Relaxed structures: WAl12

In WAl12, every W atom was replaced by Nb, Mo or Ta. Each began in the structure of WAl12, and the atoms and the lattice relaxed within its symmetry.

NbAl12 (Im-3), relaxed in PBEsol (VASP):
{"group": "Im-3", "cell": {"a": 7.613}, "sites": [["Al", "24g", 0, 0.1859, 0.3103], ["Nb", "2a", 0, 0, 0]]}

TaAl12 (Im-3), relaxed in PBEsol (VASP):
{"group": "Im-3", "cell": {"a": 7.613}, "sites": [["Al", "24g", 0, 0.1861, 0.3105], ["Ta", "2a", 0, 0, 0]]}
